Ce2STeH2 (P-3m1)

This crystal was built from La2STeH2 (P-3m1) by replacing La by Ce.

Structure relaxed by PBEsol in the program GPAW. Also run on that structure: PBEsol+SOC (VASP). Relaxed separately: the machine-learned potential SevenNet-l3i5 and r2SCAN (GPAW).

Computing times, on virtual CPUs of a shared AMD EPYC server
Method | k-points | One run
PBEsol (GPAW) | 10×10×5 | 3 min on 2 CPUs
PBEsol+SOC (VASP) | 10×10×5 | not given
r2SCAN (GPAW) | 10×10×5 | 2.6 min on 8 CPUs
MS1 (VASP) | 10×10×5 | not given
SevenNet-l3i5 | n/a | under 1 s on 1 CPU
One run is the wall time to compute the 6-atom cell from scratch, at fixed geometry with those k-points, plus any analysis of its bands, orbitals and charges, which differs between methods.

The formation energy's elemental references include the S8 molecule. The density of states is a broadened average over interpolated bands, and can be 20% or more from the value at the Fermi level itself. The spins were started parallel, and another order may lie lower.

data_Ce2STeH2
_symmetry_space_group_name_H-M 'P-3m1'
_symmetry_Int_Tables_number 164
_cell_length_a 3.968
_cell_length_b 3.968
_cell_length_c 7.892
_cell_angle_alpha 90
_cell_angle_beta 90
_cell_angle_gamma 120
loop_
_atom_site_label
_atom_site_fract_x
_atom_site_fract_y
_atom_site_fract_z
H1 0.6667 0.3333 0.2646
S1 0 0 0.5
Te1 0 0 0
Ce1 0.3333 0.6667 0.2773

Formation energy (eV/atom): PBEsol gives −1.303, SevenNet-l3i5 gives −1.288, r2SCAN gives −1.468
Spin moment per atom (μB): PBEsol gives 0.32, PBEsol+SOC gives 0.32, r2SCAN gives 0.33
Volume per atom (Å³): PBEsol gives 17.94, SevenNet-l3i5 gives 18.88, r2SCAN gives 18.98
Bulk modulus (GPa): SevenNet-l3i5 gives 71
Density of states at E_F (states/eV per atom): PBEsol gives 2.54, PBEsol+SOC gives 2.11, r2SCAN gives 2.85

It has no band gap in PBEsol, and the states at the Fermi level are mainly Ce f. In VASP, PBEsol gives a density of states at E_F of 2.06 states/eV per atom. The hybrid HSE06 in the program VASP has no result, as it failed a test of convergence.

At 0 K, SevenNet-l3i5 finds no imaginary vibration in a supercell of 24 atoms.